Ca4Cu2PbBi (R-3m)

Ca4Cu2PbBi was built from Ca4Ag2PbBi (R-3m; itself made from Ca2AgBi by substitution) by replacing Ag by Cu.

PBE: plane-wave DFT (VASP), gave the structure
PET-OMAD-S: machine-learned potential, relaxed for itself

Computing times, on virtual CPUs of a shared server
Method | k-points | One run
PBE (VASP) | 7×7×7 | 4.7 min on 2 CPUs
r2SCAN+rVV10 (VASP) | 7×7×7 | 15 min on 4 CPUs
PET-OMAD-S | n/a | under 1 s on 1 CPU
One run is the wall time to compute the 8-atom cell from scratch, at fixed geometry with those k-points, plus any analysis of its bands, orbitals and charges, which differs between methods.

The density of states is a broadened average over interpolated bands, and can be 20% or more from the value at the Fermi level itself. In a related crystal, the density of states at E_F still moved on a denser k-mesh.

Formation energy (eV/atom): PBE gives −0.402, PET-OMAD-S gives −0.399
Volume per atom (Å³): PBE gives 26.75, PET-OMAD-S gives 25.34
Bulk modulus (GPa): PET-OMAD-S gives 40
Density of states at E_F (states/eV per atom): PBE gives 0.28

It has no band gap in PBE.

At 0 K, PET-OMAD-S finds no imaginary vibration in a supercell of 32 atoms.

The crystal is trigonal (R-3m). Its primitive cell in extended XYZ format, in Å:
8
Lattice="2.6516 4.5926 0 5.3031 0 0 -2.6516 -1.5309 -8.7877" pbc="T T T"
Ca 5.303 3.062 -5.528
Ca 2.652 1.531 -7.677
Ca 2.652 1.531 -1.111
Ca 0 0 -3.26
Cu 0 0 -6.839
Cu 5.303 3.062 -1.949
Pb 0 0 0
Bi 2.652 1.531 -4.394